Relaxed structures: SmTl

Films of SmTl with (110) faces were cut to different thicknesses. Each has the bulk's composition, and bare surfaces. The in-plane lattice was held at the bulk's, and all atoms relaxed.

SmTl (Pm-3m), spin-polarized, relaxed in PBEsol (our DFT code):
{"group": "Pm-3m", "cell": {"a": 3.874}, "sites": [["Sm", "1a", 0, 0, 0], ["Tl", "1b", 0.5, 0.5, 0.5]]}

SmTl (Pm-3m), spin-polarized, relaxed in r2SCAN (VASP):
{"group": "Pm-3m", "cell": {"a": 3.931}, "sites": [["Sm", "1a", 0, 0, 0], ["Tl", "1b", 0.5, 0.5, 0.5]]}

The (110) surface of SmTl (Pm-3m), 5.5 Å film, spin-polarized, relaxed in PBEsol (our DFT code) (doubtful: the cells may differ in a second way, such as a distortion that only some of them made, so their differences needn't come from the stated change):
4
Lattice="3.8738 0 0 0 5.4784 0 0 0 15.739" pbc="T T F"
Sm 0 2.739 6.37
Tl 1.937 0 6.681
Tl 1.937 2.739 9.058
Sm 0 0 9.369

The (110) surface of SmTl (Pm-3m), 5.5 Å film, spin-polarized, relaxed in r2SCAN (VASP):
4
Lattice="3.9329 0 0 0 5.562 0 0 0 15.739" pbc="T T F"
Sm 0 2.781 6.282
Tl 1.966 0 6.682
Tl 1.966 2.781 9.057
Sm 0 0 9.457
